Relaxed structures: BP

One point defect at a time was put into BP: B vacancy; B-on-P antisite; B interstitial. The perfect cell has 54 atoms. Its lattice was held, and the atoms relaxed.

A neutral B interstitial in BP (F-43m), 54-atom cell, spin-polarized, relaxed in PBE:
{"group": "I-4m2", "cell": {"a": 9.649, "c": 13.645}, "sites": [["B", "4f", 0, 0.5, 0.1947], ["B", "4f", 0, 0.5, 0.5847], ["B", "8h", 0.1671, 0.3329, 0.75], ["B", "8i", 0, 0.1652, 0.5849], ["B", "8i", 0, 0.1666, 0.9162], ["B", "8i", 0, 0.1691, 0.2495], ["B", "16j", 0.1685, 0.3296, 0.4211], ["P", "2b", 0, 0, 0.5], ["P", "4e", 0, 0, 0.1671], ["P", "8g", 0.1664, 0.1664, 0], ["P", "8i", 0, 0.3207, 0.1525], ["P", "8i", 0, 0.3322, 0.5026], ["P", "8i", 0, 0.3329, 0.8328], ["P", "16j", 0.1665, 0.1682, 0.333]]}
